Ru2Co3Ni3 (P-4m2)

This crystal was derived from Fe2Co3Ni3 (P-4m2; itself made from Ni3Fe by substitution) by replacing Fe by Ru.

Method
PBEsol: plane-wave DFT (VASP), gave the structure
SevenNet-l3i5: machine-learned potential, relaxed for itself
MS2: meta-GGA DFT (VASP), at the PBEsol geometry

Computing times, on virtual CPUs of a shared server
Method | k-points | One run
PBEsol (VASP) | 11×11×6 | 4.1 min on 6 CPUs
MS2 (VASP) | 11×11×6 | 11 min on 12 CPUs
SevenNet-l3i5 | n/a | under 1 s on 1 CPU
One run is the wall time to compute the 8-atom cell from scratch, at fixed geometry with those k-points, plus any analysis of its bands, orbitals and charges, which differs between methods.

The density of states is a broadened average over interpolated bands, and can be 20% or more from the value at the Fermi level itself. Bulk Ru2Co3Ni3 was computed with parallel spins. At its relaxed geometry under PBEsol, one antiparallel start ends about 25 meV per magnetic atom higher, and no other order was tried.

Structure
data_Ru2Co3Ni3
_symmetry_space_group_name_H-M 'P-4m2'
_symmetry_Int_Tables_number 115
_cell_length_a 3.543
_cell_length_b 3.543
_cell_length_c 7.066
_cell_angle_alpha 90
_cell_angle_beta 90
_cell_angle_gamma 90
loop_
_atom_site_label
_atom_site_fract_x
_atom_site_fract_y
_atom_site_fract_z
Ru1 0 0 0
Ru2 0 0 0.5
Co1 0.5 0 0.2498
Co2 0.5 0.5 0.5
Ni1 0.5 0.5 0
Ni2 0 0.5 0.2513

Properties
Formation energy (eV/atom): PBEsol gives 0.152, SevenNet-l3i5 gives 0.114
Spin moment per atom (μB): PBEsol gives 0.64, MS2 gives 1.19
Volume per atom (Å³): PBEsol gives 11.09, SevenNet-l3i5 gives 11.44
Bulk modulus (GPa): SevenNet-l3i5 gives 237
Density of states at E_F (states/eV per atom): PBEsol gives 1.59, MS2 gives 0.82

It has no band gap in PBEsol, and the states at the Fermi level are mainly Co d, Ni d and Ru d. In Quantum ESPRESSO, PBEsol converged to another spin state.

Stability
At 0 K, SevenNet-l3i5 finds no imaginary vibration in a supercell of 32 atoms. In PBEsol it is unstable against its elements.